Relaxed structures: In8Se5S3

One point defect at a time was put into In8Se5S3: S vacancy (site 3 of 3); Se vacancy (site 1 of 5); S-on-Se antisite (site 1 of 5). The perfect cell has 32 atoms. Its lattice was held, and the atoms relaxed.

A neutral S vacancy (site 3 of 3) in In8Se5S3 (Pm), 32-atom cell, relaxed in PBE+D3(BJ):
31
Lattice="-6.8799 3.9751 -0.0171 6.8799 3.9751 0.0171 -0.0419 3.9751 -16.6176" pbc="T T T"
Se 5.756 7.905 -15.152
Se -1.123 7.995 -15.169
S 2.308 9.938 -15.028
In 4.17 5.963 -14.02
In -2.277 5.963 -13.937
In 1.261 7.855 -13.929
In -5.618 8.045 -13.946
In -2.259 5.963 -11.152
In 4.59 5.963 -11.2
In 1.194 4.022 -11.085
In 1.194 7.904 -11.085
Se -1.136 3.96 -9.84
Se -4.557 5.963 -9.839
Se -1.136 7.966 -9.84
Se 2.352 5.963 -9.721
Se 1.106 3.979 -6.832
Se 1.106 7.946 -6.832
S -2.334 5.963 -6.669
S 4.545 5.963 -6.632
In -1.206 3.98 -5.523
In -4.614 5.963 -5.541
In 2.264 5.963 -5.5
In -1.206 7.945 -5.523
In 2.215 1.988 -2.73
In -1.182 3.977 -2.72
In 5.698 3.973 -2.703
In 2.222 5.963 -2.698
S -5.786 3.982 -1.587
S 1.094 3.968 -1.57
Se -2.347 1.988 -1.414
Se -2.37 5.963 -1.407

A neutral Se vacancy (site 1 of 5) in In8Se5S3 (Pm), 32-atom cell, relaxed in PBE+D3(BJ):
31
Lattice="-6.8799 3.9751 -0.0171 6.8799 3.9751 0.0171 -0.0419 3.9751 -16.6176" pbc="T T T"
Se -1.137 7.95 -15.251
Se 5.732 7.95 -15.12
S 2.307 5.96 -14.981
S 2.307 9.94 -14.981
In -2.292 6.001 -13.851
In -5.707 7.95 -13.864
In 1.141 7.95 -13.887
In -2.292 9.899 -13.851
In 1.15 3.975 -11.058
In 4.727 5.724 -10.998
In -2.152 6.201 -11.015
In 0.948 7.95 -11.045
Se -1.176 3.975 -9.809
Se -4.564 5.943 -9.813
Se 2.316 5.982 -9.795
Se 1.108 3.975 -6.878
Se 1.087 7.95 -6.895
S -2.339 5.97 -6.723
S 4.541 5.955 -6.706
In -1.212 3.975 -5.59
In -4.619 5.958 -5.581
In 2.26 5.967 -5.564
In -1.214 7.95 -5.563
In 2.224 1.981 -2.761
In -1.184 3.975 -2.788
In 5.701 3.975 -2.751
In 2.224 5.969 -2.761
S -5.788 3.975 -1.636
S 1.092 3.975 -1.644
Se -2.349 1.99 -1.466
Se -2.349 5.96 -1.466

A neutral S-on-Se antisite (site 1 of 5) in In8Se5S3 (Pm), 32-atom cell, relaxed in PBE+D3(BJ):
32
Lattice="-6.8799 3.9751 -0.0171 6.8799 3.9751 0.0171 -0.0419 3.9751 -16.6176" pbc="T T T"
Se -1.147 7.95 -15.19
Se 5.727 7.95 -15.169
S 2.298 5.965 -15.022
S 2.298 9.935 -15.022
In -2.317 5.966 -13.873
In -5.713 7.95 -13.915
In 1.165 7.95 -13.886
In -2.317 9.934 -13.873
In 1.142 3.975 -11.101
In 4.592 5.942 -11.06
In -2.288 5.983 -11.077
In 1.127 7.95 -11.086
S -1.147 7.95 -9.936
Se -1.151 3.975 -9.771
Se -4.598 5.966 -9.784
Se 2.282 5.959 -9.767
Se 1.117 7.95 -6.859
Se 1.123 3.975 -6.843
S -2.334 5.962 -6.695
S 4.546 5.963 -6.678
In -1.202 3.975 -5.561
In -1.202 7.95 -5.567
In -4.606 5.957 -5.541
In 2.274 5.969 -5.524
In -1.168 3.975 -2.765
In 5.712 3.975 -2.75
In 2.233 1.984 -2.726
In 2.233 5.966 -2.726
S -5.784 3.975 -1.614
S 1.099 3.975 -1.603
Se -2.332 1.987 -1.448
Se -2.332 5.963 -1.448
